Relaxed structures: K2ClBr

Biaxial strain was applied to K2ClBr in the (0001) plane. Positive strain is tensile. Indices refer to the conventional cell of the ordered crystal (R-3m). On the cubic axes of the simpler crystal in which Cl and Br aren't told apart, (0001) is of the type {111}. The atoms and the rest of the lattice relaxed, so that the only stress is the imposed one.

K2ClBr (R-3m), relaxed in PBEsol (Quantum ESPRESSO):
{"group": "R-3m", "cell": {"a": 4.503, "c": 22.12}, "sites": [["Br", "3a", 0, 0, 0], ["Cl", "3b", 0, 0, 0.5], ["K", "6c", 0, 0, 0.246]]}

K2ClBr (R-3m), -1% biaxial strain in the (0001) plane, relaxed in PBEsol (Quantum ESPRESSO):
{"group": "R-3m", "cell": {"a": 4.458, "c": 22.363}, "sites": [["Br", "3a", 0, 0, 0], ["Cl", "3b", 0, 0, 0.5], ["K", "6c", 0, 0, 0.246]]}

K2ClBr (R-3m), -2% biaxial strain in the (0001) plane, relaxed in PBEsol (Quantum ESPRESSO):
{"group": "R-3m", "cell": {"a": 4.413, "c": 22.601}, "sites": [["Br", "3a", 0, 0, 0], ["Cl", "3b", 0, 0, 0.5], ["K", "6c", 0, 0, 0.2461]]}

K2ClBr (R-3m), -3% biaxial strain in the (0001) plane, relaxed in PBEsol (Quantum ESPRESSO):
{"group": "R-3m", "cell": {"a": 4.368, "c": 22.824}, "sites": [["Br", "3a", 0, 0, 0], ["Cl", "3b", 0, 0, 0.5], ["K", "6c", 0, 0, 0.2461]]}

K2ClBr (R-3m), -3% biaxial strain in the (0001) plane, other dimensions held, relaxed in PBEsol (Quantum ESPRESSO):
{"group": "R-3m", "cell": {"a": 4.368, "c": 22.12}, "sites": [["Br", "3a", 0, 0, 0], ["Cl", "3b", 0, 0, 0.5], ["K", "6c", 0, 0, 0.2459]]}
